Cubic ErYZnCd from first principles

This crystal was built from ErYHgCd (F-43m; itself made from Er2HgZn by substitution) by replacing Hg by Zn.

Method
VASP relaxed the cell in PBEsol, with PBE PAW potentials (Zn, Y_sv, Cd, Er), a 500 eV cutoff, Gaussian smearing of 0.1 eV. A copy was also relaxed with the machine-learned potential PET-OMat-S.

Computing times, on virtual CPUs of a shared server
Method | k-points | One run
PBEsol (VASP) | 10×10×10 | 2.7 min on 6 CPUs
PET-OMat-S | n/a | under 1 s on 1 CPU
One run is the wall time to compute the 4-atom cell from scratch, at fixed geometry with those k-points, plus any analysis of its bands, orbitals and charges, which differs between methods.

The density of states is a broadened average over interpolated bands, and can be 20% or more from the value at the Fermi level itself. PBEsol: Without U the 4f levels lie too near the Fermi level. The Fermi velocity is from interpolated bands, which at times puts it 10 to 20% too low. The spins were started parallel, and another order may lie lower.

Structure
The crystal is cubic (F-43m). Its primitive cell in POSCAR format:
ErYZnCd
1.0
0 3.6133 3.6133
3.6133 0 3.6133
3.6133 3.6133 0
Y Cd Er Zn
1 1 1 1
Direct
0.25 0.25 0.25
0 0 0
0.75 0.75 0.75
0.5 0.5 0.5

Properties
Property | PBEsol | PET-OMat-S
Formation energy (eV/atom) | −0.374 | −0.326
Spin moment per atom (μB) | 0.62 | n/a
Volume per atom (Å³) | 23.59 | 24.43
Bulk modulus (GPa) | n/a | 56
Density of states at E_F (states/eV per atom) | 1.81 | n/a
Mean Fermi velocity (10⁵ m/s) | 1.6 | n/a

It has no band gap in PBEsol, and the states at the Fermi level are mainly Er f. All-electron PBEsol in the program FLEUR disagrees on the density of states at E_F, giving 4.65 states/eV per atom.

Stability
At 0 K, PET-OMat-S finds no imaginary vibration in a supercell of 32 atoms.